Relaxed structures: Nb5S8

Sheets with different numbers of (100) layers were taken from layered Nb5S8, stacked as in the bulk. Each sheet stands free in vacuum, and its atoms and in-plane lattice relaxed.

A sheet of Nb5S8 (C2/m), 1 layer, relaxed in PBE+D3(BJ) (VASP):
13
Lattice="5.7275 0 0 0 3.2472 0 0 0 22.5341" pbc="T T F"
S 1.825 0 6.486
S 4.693 1.624 6.507
Nb 5.672 0 8.067
Nb 2.768 1.624 8.078
S 1.847 0 9.687
S 4.654 1.624 9.698
Nb 0 0 11.267
S 3.88 0 12.847
S 1.074 1.624 12.836
Nb 0.055 0 14.467
Nb 2.96 1.624 14.456
S 3.902 0 16.048
S 1.034 1.624 16.027

A sheet of Nb5S8 (C2/m), 2 layers, relaxed in PBE+D3(BJ) (VASP):
26
Lattice="5.7225 0 0 0 3.2472 0 0 0 34.6946" pbc="T T F"
S 1.823 0 6.466
S 4.688 1.624 6.484
Nb 5.665 0 8.048
Nb 2.765 1.624 8.058
S 1.844 0 9.669
S 4.649 1.624 9.679
Nb 5.72 0 11.246
S 3.872 0 12.828
S 1.072 1.624 12.818
Nb 2.955 1.624 14.445
Nb 0.052 0 14.453
S 3.895 0 16.021
S 1.03 1.624 15.998
S 2.019 0 18.696
S 4.876 1.624 18.674
Nb 0.094 0 20.25
Nb 2.997 1.624 20.241
S 1.977 0 21.877
S 4.899 1.624 21.866
Nb 3.051 1.624 23.448
S 4.122 0 25.016
S 1.205 1.624 25.026
Nb 0.284 0 26.636
Nb 3.107 1.624 26.646
S 4.083 0 28.21
S 1.226 1.624 28.229
